Relaxed structures: LaP

In LaP, a fraction x of the La atoms was replaced by Sc. Every composition used one cell of 8 atoms with 4 of these sites, and the atoms and the lattice relaxed.

LaScP2 (P4/mmm), relaxed in r2SCAN (VASP):
{"group": "P4/mmm", "cell": {"a": 4.077, "c": 5.722}, "sites": [["La", "1d", 0.5, 0.5, 0.5], ["P", "1b", 0, 0, 0.5], ["P", "1c", 0.5, 0.5, 0], ["Sc", "1a", 0, 0, 0]]}

LaSc3P4 (Pm-3m), relaxed in LDA (GPAW):
{"group": "Pm-3m", "cell": {"a": 5.425}, "sites": [["La", "1b", 0.5, 0.5, 0.5], ["P", "1a", 0, 0, 0], ["P", "3c", 0, 0.5, 0.5], ["Sc", "3d", 0, 0, 0.5]]}

ScP (Fm-3m), relaxed in LDA (GPAW):
{"group": "Fm-3m", "cell": {"a": 5.201}, "sites": [["P", "4b", 0, 0, 0.5], ["Sc", "4a", 0, 0, 0]]}
